Relaxed structures: TaAl3

Biaxial strain was applied to TaAl3 in the (001) plane. Positive strain is tensile. The atoms and the rest of the lattice relaxed, so that the only stress is the imposed one.

TaAl3 (I4/mmm), relaxed in optB86b-vdW (VASP):
{"group": "I4/mmm", "cell": {"a": 3.846, "c": 8.541}, "sites": [["Al", "2b", 0, 0, 0.5], ["Al", "4d", 0, 0.5, 0.25], ["Ta", "2a", 0, 0, 0]]}

TaAl3 (I4/mmm), relaxed in HISS+SOC (our DFT code):
{"group": "I4/mmm", "cell": {"a": 3.825, "c": 8.494}, "sites": [["Al", "2b", 0, 0, 0.5], ["Al", "4d", 0, 0.5, 0.25], ["Ta", "2a", 0, 0, 0]]}

TaAl3 (I4/mmm), -1% biaxial strain in the (001) plane, relaxed in r2SCAN (our DFT code):
{"group": "I4/mmm", "cell": {"a": 3.797, "c": 8.537}, "sites": [["Al", "2b", 0, 0, 0.5], ["Al", "4d", 0, 0.5, 0.25], ["Ta", "2a", 0, 0, 0]]}

TaAl3 (I4/mmm), -1% biaxial strain in the (001) plane, relaxed in PBEsol (our DFT code):
{"group": "I4/mmm", "cell": {"a": 3.791, "c": 8.535}, "sites": [["Al", "2b", 0, 0, 0.5], ["Al", "4d", 0, 0.5, 0.25], ["Ta", "2a", 0, 0, 0]]}

TaAl3 (I4/mmm), -1% biaxial strain in the (001) plane, relaxed in BEEF-vdW (VASP):
{"group": "I4/mmm", "cell": {"a": 3.818, "c": 8.591}, "sites": [["Al", "2b", 0, 0, 0.5], ["Al", "4d", 0, 0.5, 0.25], ["Ta", "2a", 0, 0, 0]]}

TaAl3 (I4/mmm), -1% biaxial strain in the (001) plane, relaxed in SCAN (VASP):
{"group": "I4/mmm", "cell": {"a": 3.785, "c": 8.507}, "sites": [["Al", "2b", 0, 0, 0.5], ["Al", "4d", 0, 0.5, 0.25], ["Ta", "2a", 0, 0, 0]]}

TaAl3 (I4/mmm), -1% biaxial strain in the (001) plane, relaxed in HSE06 (our DFT code):
{"group": "I4/mmm", "cell": {"a": 3.797, "c": 8.558}, "sites": [["Al", "2b", 0, 0, 0.5], ["Al", "4d", 0, 0.5, 0.25], ["Ta", "2a", 0, 0, 0]]}

TaAl3 (I4/mmm), -1% biaxial strain in the (001) plane, relaxed in HISS+SOC (our DFT code):
{"group": "I4/mmm", "cell": {"a": 3.787, "c": 8.524}, "sites": [["Al", "2b", 0, 0, 0.5], ["Al", "4d", 0, 0.5, 0.25], ["Ta", "2a", 0, 0, 0]]}

TaAl3 (I4/mmm), +1% biaxial strain in the (001) plane, relaxed in r2SCAN (our DFT code):
{"group": "I4/mmm", "cell": {"a": 3.874, "c": 8.471}, "sites": [["Al", "2b", 0, 0, 0.5], ["Al", "4d", 0, 0.5, 0.25], ["Ta", "2a", 0, 0, 0]]}

TaAl3 (I4/mmm), +1% biaxial strain in the (001) plane, relaxed in PBEsol (our DFT code):
{"group": "I4/mmm", "cell": {"a": 3.867, "c": 8.467}, "sites": [["Al", "2b", 0, 0, 0.5], ["Al", "4d", 0, 0.5, 0.25], ["Ta", "2a", 0, 0, 0]]}

TaAl3 (I4/mmm), +1% biaxial strain in the (001) plane, relaxed in BEEF-vdW (VASP):
{"group": "I4/mmm", "cell": {"a": 3.895, "c": 8.521}, "sites": [["Al", "2b", 0, 0, 0.5], ["Al", "4d", 0, 0.5, 0.25], ["Ta", "2a", 0, 0, 0]]}

TaAl3 (I4/mmm), +1% biaxial strain in the (001) plane, relaxed in SCAN (VASP):
{"group": "I4/mmm", "cell": {"a": 3.861, "c": 8.432}, "sites": [["Al", "2b", 0, 0, 0.5], ["Al", "4d", 0, 0.5, 0.25], ["Ta", "2a", 0, 0, 0]]}

TaAl3 (I4/mmm), +1% biaxial strain in the (001) plane, relaxed in HSE06 (our DFT code):
{"group": "I4/mmm", "cell": {"a": 3.874, "c": 8.496}, "sites": [["Al", "2b", 0, 0, 0.5], ["Al", "4d", 0, 0.5, 0.25], ["Ta", "2a", 0, 0, 0]]}

TaAl3 (I4/mmm), +1% biaxial strain in the (001) plane, relaxed in HISS+SOC (our DFT code):
{"group": "I4/mmm", "cell": {"a": 3.863, "c": 8.464}, "sites": [["Al", "2b", 0, 0, 0.5], ["Al", "4d", 0, 0.5, 0.25], ["Ta", "2a", 0, 0, 0]]}

TaAl3 (I4/mmm), +2% biaxial strain in the (001) plane, relaxed in r2SCAN (our DFT code):
{"group": "I4/mmm", "cell": {"a": 3.912, "c": 8.436}, "sites": [["Al", "2b", 0, 0, 0.5], ["Al", "4d", 0, 0.5, 0.25], ["Ta", "2a", 0, 0, 0]]}

TaAl3 (I4/mmm), +2% biaxial strain in the (001) plane, relaxed in PBEsol (our DFT code):
{"group": "I4/mmm", "cell": {"a": 3.906, "c": 8.431}, "sites": [["Al", "2b", 0, 0, 0.5], ["Al", "4d", 0, 0.5, 0.25], ["Ta", "2a", 0, 0, 0]]}

TaAl3 (I4/mmm), +2% biaxial strain in the (001) plane, relaxed in optB86b-vdW (VASP):
{"group": "I4/mmm", "cell": {"a": 3.923, "c": 8.47}, "sites": [["Al", "2b", 0, 0, 0.5], ["Al", "4d", 0, 0.5, 0.25], ["Ta", "2a", 0, 0, 0]]}

TaAl3 (I4/mmm), +2% biaxial strain in the (001) plane, relaxed in BEEF-vdW (VASP):
{"group": "I4/mmm", "cell": {"a": 3.934, "c": 8.485}, "sites": [["Al", "2b", 0, 0, 0.5], ["Al", "4d", 0, 0.5, 0.25], ["Ta", "2a", 0, 0, 0]]}

TaAl3 (I4/mmm), +2% biaxial strain in the (001) plane, relaxed in SCAN (VASP):
{"group": "I4/mmm", "cell": {"a": 3.899, "c": 8.393}, "sites": [["Al", "2b", 0, 0, 0.5], ["Al", "4d", 0, 0.5, 0.25], ["Ta", "2a", 0, 0, 0]]}

TaAl3 (I4/mmm), +2% biaxial strain in the (001) plane, relaxed in HSE06 (our DFT code):
{"group": "I4/mmm", "cell": {"a": 3.912, "c": 8.463}, "sites": [["Al", "2b", 0, 0, 0.5], ["Al", "4d", 0, 0.5, 0.25], ["Ta", "2a", 0, 0, 0]]}

TaAl3 (I4/mmm), +2% biaxial strain in the (001) plane, relaxed in HISS+SOC (our DFT code):
{"group": "I4/mmm", "cell": {"a": 3.901, "c": 8.432}, "sites": [["Al", "2b", 0, 0, 0.5], ["Al", "4d", 0, 0.5, 0.25], ["Ta", "2a", 0, 0, 0]]}

TaAl3 (I4/mmm), +2% biaxial strain in the (001) plane, other dimensions held, relaxed in r2SCAN (our DFT code):
{"group": "I4/mmm", "cell": {"a": 3.912, "c": 8.505}, "sites": [["Al", "2b", 0, 0, 0.5], ["Al", "4d", 0, 0.5, 0.25], ["Ta", "2a", 0, 0, 0]]}

TaAl3 (I4/mmm), +2% biaxial strain in the (001) plane, other dimensions held, relaxed in PBEsol (our DFT code):
{"group": "I4/mmm", "cell": {"a": 3.906, "c": 8.501}, "sites": [["Al", "2b", 0, 0, 0.5], ["Al", "4d", 0, 0.5, 0.25], ["Ta", "2a", 0, 0, 0]]}

TaAl3 (I4/mmm), +2% biaxial strain in the (001) plane, other dimensions held, relaxed in BEEF-vdW (VASP):
{"group": "I4/mmm", "cell": {"a": 3.934, "c": 8.557}, "sites": [["Al", "2b", 0, 0, 0.5], ["Al", "4d", 0, 0.5, 0.25], ["Ta", "2a", 0, 0, 0]]}

TaAl3 (I4/mmm), +2% biaxial strain in the (001) plane, other dimensions held, relaxed in SCAN (VASP):
{"group": "I4/mmm", "cell": {"a": 3.899, "c": 8.47}, "sites": [["Al", "2b", 0, 0, 0.5], ["Al", "4d", 0, 0.5, 0.25], ["Ta", "2a", 0, 0, 0]]}

TaAl3 (I4/mmm), +2% biaxial strain in the (001) plane, other dimensions held, relaxed in HSE06 (our DFT code):
{"group": "I4/mmm", "cell": {"a": 3.912, "c": 8.527}, "sites": [["Al", "2b", 0, 0, 0.5], ["Al", "4d", 0, 0.5, 0.25], ["Ta", "2a", 0, 0, 0]]}

TaAl3 (I4/mmm), +2% biaxial strain in the (001) plane, other dimensions held, relaxed in HISS+SOC (our DFT code):
{"group": "I4/mmm", "cell": {"a": 3.901, "c": 8.493}, "sites": [["Al", "2b", 0, 0, 0.5], ["Al", "4d", 0, 0.5, 0.25], ["Ta", "2a", 0, 0, 0]]}
